Relaxed structures: LaIrSi3

Films of LaIrSi3 with (100) faces were cut to different thicknesses. Each has the bulk's composition, and bare surfaces. The in-plane lattice was held at the bulk's, and all atoms relaxed.

The (100) surface of LaIrSi3 (I4mm), 4.3 Å film, relaxed in PBE (VASP):
10
Lattice="9.8951 0 0 0 4.2984 0 0 0 15.1492" pbc="T T F"
Si 2.574 0 6.379
Si 7.558 0 6.462
Ir 1.488 2.149 6.572
La 5.051 2.149 6.56
Si 8.952 2.149 6.625
Si 4.005 0 8.525
La 0.103 0 8.589
Ir 6.435 0 8.577
Si 2.61 2.149 8.687
Si 7.522 2.149 8.77

The (100) surface of LaIrSi3 (I4mm), 6.4 Å film, relaxed in PBE (VASP):
15
Lattice="9.8951 0 0 0 4.2984 0 0 0 17.2984" pbc="T T F"
Si 7.541 0 6.44
Si 2.538 0 6.516
Si 8.977 2.149 6.487
Ir 1.501 2.149 6.627
La 4.994 2.149 6.601
Si 4.097 0 8.649
Ir 6.495 0 8.649
La 9.889 0 8.649
Si 2.649 2.149 8.649
Si 7.587 2.149 8.649
Ir 1.501 2.149 10.671
La 4.994 2.149 10.697
Si 2.538 0 10.782
Si 8.977 2.149 10.812
Si 7.541 0 10.859

The (100) surface of LaIrSi3 (I4mm), 8.6 Å film, relaxed in PBE (VASP):
20
Lattice="9.8951 0 0 0 4.2984 0 0 0 19.4476" pbc="T T F"
Si 2.551 0 6.476
Si 7.57 0 6.471
Si 8.968 2.149 6.49
Ir 1.484 2.149 6.617
La 4.961 2.149 6.623
La 0.014 0 8.648
Si 4.09 0 8.641
Si 7.569 2.149 8.622
Ir 6.489 0 8.667
Si 2.603 2.149 8.65
Si 2.622 0 10.825
Si 7.551 0 10.797
Ir 1.541 2.149 10.781
La 4.961 2.149 10.8
Si 9.038 2.149 10.807
La 0.014 0 12.824
Ir 6.431 0 12.83
Si 4.02 0 12.958
Si 2.623 2.149 12.977
Si 7.499 2.149 12.972
